Relaxed structures from a DFT study of Br on O's site in Ga2O3 (R-3c)

They can include metastable forms and reference structures, such as a clean host or a free molecule. Learned potentials proposed many of the starting structures, and made any amorphous part.

A periodic cell (BrGa32O47, charge +1), relaxed in r2SCAN:
80
Lattice="-4.9855 -8.6352 0 -9.971 0 0 -4.9855 -2.8784 -8.9624" pbc="T T T"
Ga -14.913 -8.599 -8.689
Ga -9.98 -8.611 -8.679
Ga -12.465 -4.289 -8.656
Ga -7.517 -4.313 -8.709
O -16.684 -8.603 -7.955
O -13.98 -10.047 -7.851
O -8.982 -10.038 -7.893
O -9.225 -7.039 -7.853
O -6.49 -5.69 -7.85
O -14.223 -4.414 -7.861
O -11.652 -2.68 -7.909
O -6.807 -2.732 -7.88
O -11.706 -8.756 -7.842
O -14.193 -7.035 -7.83
O -11.499 -5.729 -7.815
O -9.225 -4.441 -7.844
Ga -5.113 -2.828 -7.176
Ga -12.461 -7.194 -7.011
Ga -7.486 -7.066 -7.03
Ga -9.944 -2.876 -7.027
Ga -17.238 -9.765 -6.633
Ga -12.491 -10.057 -6.425
Ga -9.968 -5.778 -6.437
Ga -14.939 -5.73 -6.41
O -15.65 -10.163 -5.651
O -10.747 -10.222 -5.622
O -13.225 -8.515 -5.595
O -8.226 -8.455 -5.644
O -15.934 -7.184 -5.615
O -10.95 -7.211 -5.589
O -13.209 -5.943 -5.562
O -8.237 -5.882 -5.61
O -10.667 -4.238 -5.553
O -5.763 -4.175 -5.589
Br -13.274 -2.879 -5.603
O -8.46 -2.879 -5.603
Ga -9.957 -8.665 -4.796
Ga -14.956 -8.619 -4.767
Ga -7.505 -4.335 -4.786
Ga -12.256 -4.628 -4.571
Ga -12.474 -7.328 -4.172
Ga -7.475 -7.2 -4.193
Ga -9.943 -2.884 -4.175
Ga -5.112 -2.929 -4.036
O -11.477 -8.704 -3.356
O -6.514 -8.665 -3.389
O -14.211 -7.351 -3.351
O -9.206 -7.357 -3.378
O -6.721 -5.633 -3.364
O -8.994 -4.349 -3.358
O -9.227 -1.315 -3.359
O -3.998 -4.353 -3.312
O -11.65 -3.076 -3.294
O -6.805 -3.022 -3.329
O -4.251 -1.343 -3.347
O -11.704 -5.787 -3.247
Ga -9.931 -5.797 -2.52
Ga -4.995 -5.781 -2.525
Ga -2.494 -1.47 -2.546
Ga -7.517 -1.446 -2.496
Ga -14.986 -8.643 -1.957
Ga -9.973 -8.656 -1.949
Ga -7.493 -4.319 -1.935
Ga -12.462 -4.315 -1.849
O -13.24 -8.772 -1.133
O -8.24 -8.769 -1.143
O -10.702 -7.079 -1.121
O -5.758 -7.078 -1.124
O -13.462 -5.758 -1.12
O -8.454 -5.758 -1.125
O -10.7 -4.443 -1.124
O -5.756 -4.44 -1.12
O -8.241 -2.75 -1.101
O -3.271 -2.747 -1.11
O -10.968 -1.435 -1.127
O -5.982 -1.446 -1.115
Ga -12.461 -7.201 -0.391
Ga -7.494 -7.195 -0.314
Ga -9.975 -2.863 -0.298
Ga -5.016 -2.872 -0.284

A periodic cell (BrGa32O47, charge -1), relaxed in r2SCAN:
80
Lattice="-4.9855 -8.6352 0 -9.971 0 0 -4.9855 -2.8784 -8.9624" pbc="T T T"
Ga -14.914 -8.62 -8.659
Ga -10.003 -8.552 -8.712
Ga -12.393 -4.315 -8.701
Ga -7.523 -4.344 -8.706
Ga -4.988 -2.85 -8.322
O -8.899 -9.908 -7.929
O -16.657 -8.624 -7.9
O -14.165 -4.569 -7.901
O -11.623 -2.692 -7.905
O -13.978 -10.052 -7.827
O -11.699 -8.756 -7.808
O -14.206 -7.08 -7.814
O -9.218 -7.034 -7.835
O -11.497 -5.758 -7.807
O -6.501 -5.718 -7.823
O -9.225 -4.446 -7.826
O -6.83 -2.754 -7.821
Ga -12.492 -7.215 -6.978
Ga -7.488 -7.091 -6.994
Ga -9.937 -2.873 -7.005
Ga -17.26 -9.798 -6.57
Ga -12.392 -10.113 -6.38
Ga -9.995 -5.774 -6.43
Ga -14.984 -5.683 -6.383
Br -13.474 -2.96 -5.849
O -15.675 -10.164 -5.605
O -13.224 -8.541 -5.565
O -8.223 -8.456 -5.603
O -15.938 -7.191 -5.576
O -10.957 -7.199 -5.581
O -13.23 -5.955 -5.551
O -8.278 -5.901 -5.595
O -10.695 -4.221 -5.574
O -8.485 -2.882 -5.575
O -5.83 -4.278 -5.45
O -10.802 -10.161 -5.44
Ga -9.968 -8.644 -4.77
Ga -7.547 -4.358 -4.763
Ga -14.948 -8.619 -4.702
Ga -12.321 -4.544 -4.619
Ga -12.484 -7.293 -4.163
Ga -7.469 -7.212 -4.164
Ga -9.964 -2.867 -4.167
Ga -5.171 -2.902 -4.141
O -9.204 -7.343 -3.354
O -9.031 -4.337 -3.35
O -11.707 -3.079 -3.374
O -6.509 -8.655 -3.342
O -11.456 -8.64 -3.323
O -14.214 -7.347 -3.315
O -11.705 -5.736 -3.295
O -6.786 -5.629 -3.333
O -4.018 -4.322 -3.337
O -6.822 -3.017 -3.304
O -9.242 -1.31 -3.323
O -4.235 -1.35 -3.349
Ga -5.018 -5.748 -2.571
Ga -2.506 -1.481 -2.566
Ga -9.952 -5.784 -2.511
Ga -7.499 -1.427 -2.532
Ga -9.966 -8.659 -1.943
Ga -12.484 -4.298 -1.895
Ga -7.487 -4.32 -1.926
Ga -14.994 -8.637 -1.779
O -13.012 -8.762 -1.184
O -5.875 -6.867 -1.186
O -13.453 -5.738 -1.156
O -11.07 -1.648 -1.202
O -8.239 -8.766 -1.123
O -10.674 -7.058 -1.117
O -8.479 -5.729 -1.098
O -10.737 -4.472 -1.126
O -5.755 -4.385 -1.109
O -8.235 -2.758 -1.123
O -3.303 -2.771 -1.104
O -5.924 -1.47 -1.116
Ga -12.423 -7.148 -0.38
Ga -7.528 -7.178 -0.276
Ga -9.96 -2.929 -0.302
Ga -4.996 -2.869 -0.268

A periodic cell (BrGa76O113, charge +1), relaxed in r2SCAN:
190
Lattice="7.4783 10.0743 4.4812 12.4638 -1.4392 -4.4812 -4.9855 11.5135 -4.4812" pbc="T T T"
O 8.213 8.536 -7.862
O 5.656 10.2 -7.88
O 8.472 11.555 -7.909
Ga 7.356 10.133 -7.188
Ga 10.199 11.835 -6.635
Ga 7.472 7.214 -6.407
Ga 4.951 11.519 -6.418
O 11.782 11.436 -5.651
O 9.205 4.421 -5.595
O 6.494 5.76 -5.601
O 11.485 5.75 -5.59
O 9.219 7.011 -5.56
O 4.213 7.051 -5.608
O 11.782 8.718 -5.55
O 1.727 8.763 -5.602
O 6.699 8.775 -5.578
O 3.991 10.068 -5.601
Br 9.175 10.075 -5.599
O 1.731 11.384 -5.598
O 6.7 11.364 -5.622
O 4.22 13.08 -5.593
O 9.221 13.134 -5.638
O 6.497 14.368 -5.596
O 11.49 14.403 -5.614
O 9.208 15.72 -5.603
Ga 7.458 4.307 -4.779
Ga 12.482 4.317 -4.783
Ga -0.007 8.64 -4.782
Ga 4.951 8.61 -4.785
Ga 2.489 12.95 -4.772
Ga 7.476 12.924 -4.791
Ga 12.496 12.983 -4.763
Ga 9.97 17.267 -4.763
Ga 10.202 8.314 -4.568
Ga 12.453 1.465 -4.219
Ga 9.95 5.624 -4.169
Ga 4.984 5.759 -4.188
Ga -2.485 10.1 -4.197
Ga 2.487 10.073 -4.19
Ga 12.498 10.077 -4.168
Ga 4.992 14.382 -4.178
Ga 9.973 14.387 -4.191
Ga 12.431 18.682 -4.216
Ga 7.355 10.012 -4.013
O -1.717 14.431 -3.485
O 8.442 0.003 -3.356
O 10.724 1.291 -3.369
O 8.233 2.997 -3.359
O 13.218 3.023 -3.378
O 5.967 4.316 -3.378
O 3.245 5.629 -3.376
O 13.231 5.616 -3.356
O 0.753 7.328 -3.363
O 5.737 7.326 -3.356
O 3.46 8.627 -3.371
O 0.757 9.944 -3.36
O 3.232 11.646 -3.358
O -1.675 11.715 -3.438
O 13.223 11.652 -3.362
O 5.962 12.935 -3.362
O 10.945 12.928 -3.378
O 0.985 12.976 -3.377
O 8.232 14.239 -3.374
O 3.256 14.264 -3.356
O 13.223 14.266 -3.359
O 10.726 15.951 -3.365
O 13.44 17.283 -3.355
O 10.714 18.573 -3.359
O 10.963 4.26 -3.349
O 8.224 5.603 -3.346
O 8.473 8.591 -3.294
O 13.449 8.62 -3.341
O -1.521 8.662 -3.343
O 5.655 9.945 -3.322
O 10.79 9.874 -3.282
O 8.211 11.611 -3.339
O 5.742 15.948 -3.348
O 15.713 15.983 -3.341
O 8.458 17.258 -3.348
O 10.744 7.157 -3.236
Ga 4.984 2.887 -2.569
Ga 9.965 2.843 -2.525
Ga 14.942 3.01 -2.55
Ga -2.489 7.199 -2.528
Ga 2.494 7.191 -2.546
Ga 7.468 7.168 -2.506
Ga 12.512 7.163 -2.479
Ga 0.033 11.518 -2.549
Ga 4.948 11.54 -2.504
Ga 9.979 11.489 -2.524
Ga 14.953 11.522 -2.532
Ga 2.506 15.835 -2.529
Ga 7.479 15.812 -2.535
Ga 12.465 15.835 -2.535
Ga 9.963 20.146 -2.535
Ga 4.987 0.003 -1.95
Ga 2.506 4.332 -1.967
Ga 7.49 4.31 -1.95
Ga 0.028 8.612 -1.96
Ga 17.447 12.947 -1.955
Ga 12.445 4.302 -1.937
Ga 4.967 8.632 -1.929
Ga 14.951 8.641 -1.945
Ga 7.472 12.947 -1.942
Ga 12.454 12.949 -1.943
Ga 2.487 12.971 -1.945
Ga 0.023 17.278 -1.948
Ga 4.988 17.273 -1.935
Ga 9.956 17.264 -1.945
Ga 9.962 8.625 -1.832
O 4.234 1.593 -1.157
O 1.507 2.896 -1.165
O 4.255 4.216 -1.161
O 6.508 2.875 -1.137
O -0.757 4.191 -1.129
O 9.223 4.176 -1.116
O 1.745 5.891 -1.131
O 6.731 5.882 -1.118
O 11.725 5.857 -1.079
O 16.688 5.884 -1.122
O 4.004 7.198 -1.126
O 8.988 7.176 -1.076
O 13.982 7.197 -1.101
O 1.754 8.504 -1.125
O 6.711 8.508 -1.115
O 11.712 8.48 -1.083
O 16.68 8.504 -1.133
O 4.218 10.21 -1.109
O 9.201 10.207 -1.102
O 14.194 10.204 -1.119
O 1.516 11.521 -1.119
O 6.485 11.514 -1.115
O 11.478 11.507 -1.119
O 16.457 11.517 -1.127
O 4.22 12.833 -1.114
O 9.213 12.815 -1.129
O 14.189 12.819 -1.122
O 1.757 14.542 -1.117
O 6.717 14.517 -1.122
O 11.703 14.517 -1.129
O 4.009 15.843 -1.106
O 8.982 15.823 -1.128
O 6.721 17.141 -1.112
O 1.746 17.151 -1.11
O 4.232 18.848 -1.111
O 6.494 20.155 -1.121
Ga 2.484 1.449 -0.41
Ga 9.98 5.733 -0.272
Ga 4.991 5.773 -0.304
Ga 2.491 10.077 -0.289
Ga 7.457 10.075 -0.284
Ga 12.465 10.07 -0.289
Ga 17.424 10.081 -0.316
Ga 4.982 14.401 -0.293
Ga 9.966 14.388 -0.307
Ga 2.494 18.722 -0.292
Ga 5.036 2.914 0.239
Ga 2.492 7.221 0.28
Ga 7.48 7.192 0.313
Ga 12.464 7.184 0.328
Ga 4.971 11.518 0.303
Ga 9.967 11.516 0.295
Ga 14.946 11.511 0.297
Ga 7.476 15.832 0.291
Ga 2.503 15.85 0.308
O 5.76 4.467 1.112
O 3.494 5.81 1.108
O 8.466 5.756 1.136
O 5.748 7.076 1.125
O 10.728 7.058 1.139
O 3.249 8.775 1.118
O 8.229 8.768 1.122
O 13.214 8.763 1.132
O 5.957 10.079 1.119
O 10.943 10.073 1.12
O 3.238 11.394 1.123
O 8.227 11.386 1.116
O 13.212 11.382 1.112
O 5.735 13.088 1.116
O 10.724 13.087 1.103
O 3.471 14.401 1.124
O 8.456 14.396 1.105
O 5.741 15.709 1.124
Ga 4.978 8.64 1.939
Ga 9.966 8.631 1.946
Ga 7.473 12.959 1.927
Ga 7.46 10.076 2.519
O 9.202 9.942 3.341
O 6.49 8.64 3.359
O 6.707 11.643 3.35

A periodic cell (BrGa32O47, charge +1), relaxed in HSE06:
80
Lattice="-4.9855 -8.6352 0 -9.971 0 0 -4.9855 -2.8784 -8.9624" pbc="T T T"
Ga -14.914 -8.592 -8.683
Ga -9.981 -8.609 -8.674
Ga -12.464 -4.292 -8.654
Ga -7.521 -4.314 -8.709
O -13.976 -10.042 -7.851
O -8.984 -10.034 -7.901
O -16.678 -8.6 -7.943
O -9.226 -7.033 -7.853
O -6.492 -5.689 -7.851
O -14.222 -4.408 -7.858
O -11.658 -2.68 -7.909
O -6.801 -2.734 -7.884
O -11.709 -8.753 -7.845
O -14.192 -7.03 -7.826
O -11.501 -5.729 -7.818
O -9.227 -4.434 -7.847
Ga -5.11 -2.817 -7.189
Ga -12.459 -7.192 -7.015
Ga -7.487 -7.056 -7.03
Ga -9.943 -2.869 -7.036
Ga -17.228 -9.755 -6.626
Ga -12.489 -10.057 -6.417
Ga -9.974 -5.773 -6.436
Ga -14.939 -5.727 -6.4
O -15.649 -10.162 -5.654
O -10.746 -10.222 -5.625
O -13.226 -8.519 -5.592
O -8.222 -8.452 -5.642
O -15.932 -7.18 -5.611
O -10.946 -7.216 -5.594
O -13.207 -5.946 -5.565
O -8.239 -5.88 -5.614
O -10.665 -4.236 -5.552
O -5.763 -4.177 -5.58
Br -13.266 -2.879 -5.602
O -8.462 -2.88 -5.603
Ga -9.954 -8.667 -4.806
Ga -14.959 -8.621 -4.77
Ga -7.504 -4.338 -4.788
Ga -12.242 -4.639 -4.582
Ga -12.473 -7.337 -4.177
Ga -7.474 -7.201 -4.191
Ga -9.943 -2.888 -4.17
Ga -5.11 -2.94 -4.015
O -11.478 -8.704 -3.356
O -6.515 -8.665 -3.39
O -14.209 -7.357 -3.352
O -9.205 -7.359 -3.378
O -6.726 -5.637 -3.359
O -8.991 -4.35 -3.355
O -9.229 -1.32 -3.359
O -11.693 -5.791 -3.262
O -3.998 -4.361 -3.308
O -11.656 -3.074 -3.298
O -6.8 -3.022 -3.321
O -4.253 -1.345 -3.346
Ga -2.493 -1.467 -2.552
Ga -9.928 -5.801 -2.52
Ga -4.996 -5.784 -2.531
Ga -7.521 -1.445 -2.497
Ga -14.99 -8.645 -1.959
Ga -9.976 -8.657 -1.948
Ga -7.492 -4.321 -1.928
Ga -12.466 -4.308 -1.849
O -13.244 -8.776 -1.133
O -8.244 -8.77 -1.141
O -10.71 -7.077 -1.126
O -5.759 -7.077 -1.132
O -13.452 -5.758 -1.121
O -8.457 -5.759 -1.12
O -10.708 -4.441 -1.117
O -5.757 -4.444 -1.112
O -8.246 -2.751 -1.103
O -3.274 -2.744 -1.112
O -10.97 -1.435 -1.129
O -5.984 -1.446 -1.114
Ga -12.467 -7.21 -0.397
Ga -7.492 -7.197 -0.315
Ga -9.975 -2.858 -0.294
Ga -5.019 -2.872 -0.285

A periodic cell (BrGa32O47, net moment 1 μB), relaxed in HSE06:
80
Lattice="-4.9855 -8.6352 0 -9.971 0 0 -4.9855 -2.8784 -8.9624" pbc="T T T"
Ga -14.912 -8.594 -8.684
Ga -9.982 -8.611 -8.673
Ga -12.464 -4.29 -8.653
Ga -7.521 -4.314 -8.709
O -13.978 -10.044 -7.853
O -8.986 -10.034 -7.901
O -16.677 -8.602 -7.942
O -9.226 -7.035 -7.852
O -6.494 -5.69 -7.854
O -14.222 -4.41 -7.858
O -11.656 -2.681 -7.908
O -6.806 -2.733 -7.884
O -11.709 -8.753 -7.843
O -14.193 -7.032 -7.826
O -11.501 -5.732 -7.821
O -9.226 -4.436 -7.846
Ga -5.112 -2.821 -7.188
Ga -12.46 -7.192 -7.013
Ga -7.487 -7.056 -7.03
Ga -9.943 -2.871 -7.035
Ga -17.229 -9.757 -6.63
Ga -12.49 -10.057 -6.418
Ga -9.974 -5.775 -6.437
Ga -14.94 -5.727 -6.4
O -15.648 -10.16 -5.655
O -10.749 -10.223 -5.626
O -13.227 -8.519 -5.592
O -8.222 -8.453 -5.643
O -15.931 -7.18 -5.61
O -10.946 -7.214 -5.591
O -13.205 -5.946 -5.564
O -8.239 -5.879 -5.615
O -10.665 -4.24 -5.553
O -5.766 -4.176 -5.583
Br -13.257 -2.877 -5.6
O -8.459 -2.879 -5.601
Ga -9.954 -8.669 -4.806
Ga -14.959 -8.62 -4.769
Ga -7.504 -4.338 -4.788
Ga -12.244 -4.638 -4.579
Ga -12.474 -7.338 -4.176
Ga -7.475 -7.201 -4.192
Ga -9.943 -2.887 -4.171
Ga -5.112 -2.938 -4.017
O -11.48 -8.705 -3.356
O -6.516 -8.664 -3.389
O -14.209 -7.355 -3.351
O -9.205 -7.358 -3.377
O -6.726 -5.637 -3.36
O -8.992 -4.35 -3.357
O -9.229 -1.318 -3.358
O -11.695 -5.787 -3.261
O -4 -4.362 -3.31
O -11.653 -3.073 -3.296
O -6.804 -3.022 -3.32
O -4.254 -1.344 -3.344
Ga -2.493 -1.468 -2.552
Ga -9.927 -5.798 -2.522
Ga -4.996 -5.783 -2.532
Ga -7.521 -1.445 -2.496
Ga -14.99 -8.645 -1.958
Ga -9.975 -8.657 -1.948
Ga -7.492 -4.32 -1.929
Ga -12.465 -4.308 -1.847
O -13.242 -8.775 -1.137
O -8.244 -8.77 -1.142
O -10.708 -7.077 -1.127
O -5.759 -7.077 -1.13
O -13.456 -5.757 -1.12
O -8.455 -5.758 -1.119
O -10.705 -4.442 -1.119
O -5.756 -4.443 -1.115
O -8.246 -2.751 -1.103
O -3.273 -2.745 -1.109
O -10.967 -1.435 -1.125
O -5.982 -1.445 -1.114
Ga -12.465 -7.209 -0.398
Ga -7.492 -7.197 -0.315
Ga -9.975 -2.86 -0.295
Ga -5.019 -2.872 -0.286

A periodic cell (BrGa32O47, charge -1), relaxed in HSE06:
80
Lattice="-4.9855 -8.6352 0 -9.971 0 0 -4.9855 -2.8784 -8.9624" pbc="T T T"
Ga -14.923 -8.615 -8.651
Ga -10.017 -8.547 -8.718
Ga -12.375 -4.309 -8.701
Ga -7.518 -4.348 -8.714
Ga -4.979 -2.853 -8.385
O -8.919 -9.935 -7.969
O -16.659 -8.624 -7.877
O -14.172 -4.544 -7.926
O -11.612 -2.688 -7.889
O -6.796 -2.74 -7.852
O -13.974 -10.047 -7.833
O -11.703 -8.746 -7.794
O -14.208 -7.076 -7.816
O -9.221 -7.04 -7.828
O -11.499 -5.748 -7.798
O -6.502 -5.716 -7.805
O -9.207 -4.439 -7.821
Ga -12.496 -7.206 -6.98
Ga -7.494 -7.086 -6.987
Ga -9.922 -2.866 -7.012
Ga -17.251 -9.807 -6.56
Ga -12.371 -10.108 -6.383
Ga -9.999 -5.772 -6.424
Ga -14.992 -5.672 -6.377
Br -13.484 -2.964 -5.843
O -15.666 -10.163 -5.602
O -13.221 -8.54 -5.56
O -8.226 -8.467 -5.603
O -15.939 -7.187 -5.565
O -10.956 -7.197 -5.578
O -13.239 -5.946 -5.564
O -8.282 -5.905 -5.596
O -10.69 -4.222 -5.572
O -8.469 -2.879 -5.585
O -10.803 -10.153 -5.422
O -5.834 -4.277 -5.436
Ga -9.967 -8.638 -4.766
Ga -7.552 -4.368 -4.765
Ga -14.946 -8.622 -4.704
Ga -12.317 -4.542 -4.628
Ga -12.484 -7.301 -4.162
Ga -7.468 -7.216 -4.155
Ga -9.96 -2.873 -4.168
Ga -5.171 -2.902 -4.132
O -9.201 -7.342 -3.352
O -9.031 -4.338 -3.358
O -11.709 -3.082 -3.382
O -6.514 -8.661 -3.341
O -11.457 -8.641 -3.319
O -14.212 -7.348 -3.319
O -11.702 -5.741 -3.312
O -6.788 -5.629 -3.335
O -4.024 -4.329 -3.331
O -6.815 -3.01 -3.291
O -9.24 -1.32 -3.328
O -4.23 -1.349 -3.341
Ga -5.019 -5.753 -2.575
Ga -2.508 -1.49 -2.574
Ga -9.958 -5.784 -2.512
Ga -7.502 -1.426 -2.534
Ga -9.967 -8.663 -1.931
Ga -12.492 -4.292 -1.887
Ga -7.479 -4.318 -1.918
Ga -15.015 -8.644 -1.795
O -12.951 -8.779 -1.167
O -5.906 -6.809 -1.18
O -13.443 -5.742 -1.161
O -11.111 -1.704 -1.199
O -8.238 -8.761 -1.12
O -10.675 -7.058 -1.116
O -8.49 -5.72 -1.099
O -10.747 -4.48 -1.121
O -5.757 -4.365 -1.1
O -8.238 -2.765 -1.122
O -3.32 -2.784 -1.101
O -5.902 -1.476 -1.103
Ga -12.425 -7.156 -0.395
Ga -7.54 -7.169 -0.286
Ga -9.958 -2.938 -0.309
Ga -4.992 -2.871 -0.266

A periodic cell (BrGa32O47, charge +1), relaxed in DD-RSH-CAM:
80
Lattice="-4.9855 -8.6352 0 -9.971 0 0 -4.9855 -2.8784 -8.9624" pbc="T T T"
Ga -14.915 -8.592 -8.688
Ga -9.981 -8.607 -8.679
Ga -12.464 -4.293 -8.659
Ga -7.521 -4.313 -8.712
O -13.974 -10.041 -7.852
O -8.986 -10.031 -7.904
O -16.674 -8.604 -7.933
O -9.225 -7.03 -7.854
O -6.493 -5.69 -7.852
O -14.225 -4.409 -7.86
O -11.659 -2.678 -7.908
O -6.8 -2.731 -7.887
O -11.71 -8.753 -7.846
O -14.192 -7.029 -7.827
O -11.498 -5.729 -7.82
O -9.228 -4.433 -7.847
Ga -5.114 -2.817 -7.189
Ga -12.459 -7.192 -7.01
Ga -7.487 -7.055 -7.026
Ga -9.942 -2.868 -7.033
Ga -17.225 -9.753 -6.626
Ga -12.491 -10.056 -6.423
Ga -9.972 -5.773 -6.441
Ga -14.939 -5.729 -6.404
O -15.646 -10.159 -5.655
O -10.75 -10.219 -5.627
O -13.224 -8.518 -5.59
O -8.219 -8.449 -5.643
O -15.932 -7.18 -5.61
O -10.946 -7.216 -5.595
O -13.203 -5.95 -5.564
O -8.237 -5.881 -5.615
O -5.766 -4.181 -5.577
Br -13.269 -2.879 -5.602
O -8.463 -2.88 -5.602
O -10.662 -4.24 -5.55
Ga -9.954 -8.666 -4.802
Ga -14.957 -8.622 -4.765
Ga -7.507 -4.339 -4.783
Ga -12.24 -4.641 -4.582
Ga -12.472 -7.338 -4.18
Ga -7.474 -7.201 -4.195
Ga -9.942 -2.89 -4.173
Ga -5.114 -2.94 -4.016
O -11.479 -8.703 -3.355
O -6.513 -8.664 -3.388
O -14.208 -7.36 -3.352
O -9.205 -7.359 -3.378
O -6.727 -5.637 -3.358
O -8.99 -4.351 -3.354
O -9.229 -1.321 -3.359
O -11.689 -5.786 -3.271
O -4 -4.364 -3.304
O -11.657 -3.076 -3.299
O -6.8 -3.025 -3.318
O -4.256 -1.344 -3.345
Ga -9.929 -5.801 -2.516
Ga -4.995 -5.787 -2.526
Ga -2.493 -1.466 -2.546
Ga -7.521 -1.446 -2.494
Ga -9.977 -8.657 -1.952
Ga -14.989 -8.646 -1.964
Ga -12.467 -4.308 -1.852
Ga -7.493 -4.321 -1.932
O -13.241 -8.778 -1.134
O -8.245 -8.771 -1.14
O -10.712 -7.075 -1.129
O -5.758 -7.077 -1.133
O -13.451 -5.758 -1.121
O -8.46 -5.758 -1.12
O -10.711 -4.444 -1.114
O -5.756 -4.444 -1.112
O -8.247 -2.749 -1.105
O -3.271 -2.743 -1.109
O -10.971 -1.434 -1.128
O -5.985 -1.447 -1.114
Ga -12.468 -7.21 -0.393
Ga -7.493 -7.196 -0.313
Ga -9.977 -2.858 -0.291
Ga -5.018 -2.871 -0.281

A periodic cell (BrGa32O47, charge -1), relaxed in DD-RSH-CAM:
80
Lattice="-4.9855 -8.6352 0 -9.971 0 0 -4.9855 -2.8784 -8.9624" pbc="T T T"
Ga -14.925 -8.613 -8.669
Ga -10.038 -8.548 -8.714
Ga -7.507 -4.363 -8.712
Ga -12.358 -4.292 -8.691
Ga -4.973 -2.851 -8.526
O -8.941 -9.961 -8.02
O -14.186 -4.511 -7.973
O -16.664 -8.636 -7.878
O -11.583 -2.672 -7.852
O -6.767 -2.735 -7.906
O -13.964 -10.043 -7.838
O -11.714 -8.733 -7.766
O -14.215 -7.067 -7.819
O -9.233 -7.047 -7.819
O -11.497 -5.737 -7.78
O -6.506 -5.733 -7.778
O -9.195 -4.451 -7.811
Ga -12.504 -7.192 -6.966
Ga -7.506 -7.107 -6.98
Ga -9.892 -2.873 -7.005
Ga -17.222 -9.833 -6.562
Ga -12.348 -10.099 -6.404
Ga -9.997 -5.773 -6.415
Ga -15.013 -5.664 -6.39
Br -13.494 -2.961 -5.855
O -15.648 -10.162 -5.587
O -13.216 -8.528 -5.556
O -8.217 -8.48 -5.613
O -15.944 -7.196 -5.559
O -10.958 -7.191 -5.561
O -13.249 -5.939 -5.572
O -8.281 -5.912 -5.585
O -10.685 -4.218 -5.559
O -8.455 -2.873 -5.598
O -10.809 -10.142 -5.404
O -5.846 -4.285 -5.421
Ga -9.959 -8.637 -4.75
Ga -7.56 -4.365 -4.751
Ga -14.932 -8.612 -4.733
Ga -12.325 -4.538 -4.623
Ga -12.471 -7.298 -4.161
Ga -7.468 -7.212 -4.165
Ga -9.966 -2.872 -4.177
Ga -5.182 -2.901 -4.136
O -9.198 -7.345 -3.357
O -9.033 -4.334 -3.363
O -11.714 -3.079 -3.376
O -6.519 -8.672 -3.337
O -11.464 -8.644 -3.302
O -14.218 -7.345 -3.325
O -11.704 -5.737 -3.317
O -6.782 -5.633 -3.326
O -4.029 -4.328 -3.33
O -6.82 -3.009 -3.285
O -4.237 -1.35 -3.338
O -9.236 -1.312 -3.325
Ga -9.957 -5.783 -2.507
Ga -5.015 -5.749 -2.549
Ga -2.529 -1.505 -2.548
Ga -7.503 -1.43 -2.5
Ga -15.049 -8.661 -1.922
Ga -9.976 -8.667 -1.93
Ga -12.491 -4.291 -1.894
Ga -7.473 -4.317 -1.918
O -13.443 -5.733 -1.171
O -11.137 -1.744 -1.168
O -12.897 -8.787 -1.111
O -8.249 -8.77 -1.124
O -10.672 -7.052 -1.115
O -5.926 -6.767 -1.141
O -8.495 -5.716 -1.103
O -10.746 -4.487 -1.123
O -5.761 -4.351 -1.088
O -8.233 -2.77 -1.125
O -3.328 -2.797 -1.095
O -5.883 -1.48 -1.085
Ga -12.427 -7.138 -0.394
Ga -7.553 -7.177 -0.291
Ga -9.946 -2.942 -0.308
Ga -4.989 -2.874 -0.249

A periodic cell (BrGa32O47, net moment 1 μB), relaxed in DD-RSH-CAM:
80
Lattice="-4.9855 -8.6352 0 -9.971 0 0 -4.9855 -2.8784 -8.9624" pbc="T T T"
Ga -14.912 -8.588 -8.69
Ga -9.982 -8.608 -8.678
Ga -12.463 -4.292 -8.659
Ga -7.524 -4.314 -8.716
O -13.976 -10.041 -7.854
O -8.988 -10.032 -7.906
O -16.669 -8.592 -7.939
O -9.226 -7.031 -7.852
O -6.497 -5.689 -7.856
O -14.223 -4.406 -7.857
O -11.658 -2.679 -7.907
O -6.807 -2.734 -7.889
O -11.711 -8.75 -7.845
O -14.191 -7.029 -7.826
O -11.501 -5.729 -7.821
O -9.228 -4.433 -7.846
Ga -5.116 -2.814 -7.194
Ga -12.459 -7.191 -7.01
Ga -7.487 -7.052 -7.025
Ga -9.94 -2.866 -7.034
Ga -17.218 -9.747 -6.631
Ga -12.489 -10.056 -6.423
Ga -9.973 -5.774 -6.441
Ga -14.941 -5.728 -6.402
O -15.646 -10.16 -5.655
O -10.748 -10.22 -5.631
O -13.226 -8.52 -5.59
O -8.22 -8.451 -5.642
O -15.929 -7.177 -5.606
O -10.944 -7.217 -5.595
O -13.203 -5.948 -5.566
O -8.238 -5.879 -5.617
O -10.663 -4.241 -5.552
O -5.766 -4.18 -5.578
Br -13.263 -2.878 -5.6
O -8.459 -2.879 -5.601
Ga -9.955 -8.668 -4.804
Ga -14.959 -8.622 -4.764
Ga -7.504 -4.34 -4.783
Ga -12.234 -4.649 -4.579
Ga -12.473 -7.341 -4.182
Ga -7.474 -7.202 -4.196
Ga -9.941 -2.891 -4.172
Ga -5.117 -2.944 -4.011
O -11.482 -8.706 -3.355
O -6.515 -8.666 -3.389
O -14.209 -7.359 -3.351
O -9.203 -7.36 -3.378
O -6.728 -5.639 -3.358
O -8.99 -4.353 -3.357
O -9.231 -1.321 -3.358
O -11.688 -5.796 -3.263
O -4.002 -4.364 -3.305
O -11.655 -3.074 -3.297
O -6.805 -3.021 -3.314
O -4.255 -1.347 -3.346
Ga -9.927 -5.804 -2.516
Ga -4.997 -5.785 -2.527
Ga -2.492 -1.466 -2.545
Ga -7.524 -1.444 -2.489
Ga -9.976 -8.66 -1.956
Ga -14.991 -8.646 -1.964
Ga -12.467 -4.307 -1.853
Ga -7.492 -4.321 -1.932
O -13.243 -8.776 -1.135
O -8.245 -8.769 -1.142
O -10.711 -7.079 -1.13
O -5.76 -7.076 -1.135
O -13.45 -5.758 -1.12
O -8.457 -5.758 -1.119
O -10.707 -4.441 -1.116
O -5.757 -4.444 -1.11
O -8.249 -2.751 -1.103
O -3.274 -2.745 -1.111
O -10.968 -1.434 -1.126
O -5.983 -1.446 -1.112
Ga -12.468 -7.211 -0.392
Ga -7.492 -7.197 -0.311
Ga -9.977 -2.857 -0.287
Ga -5.019 -2.871 -0.28
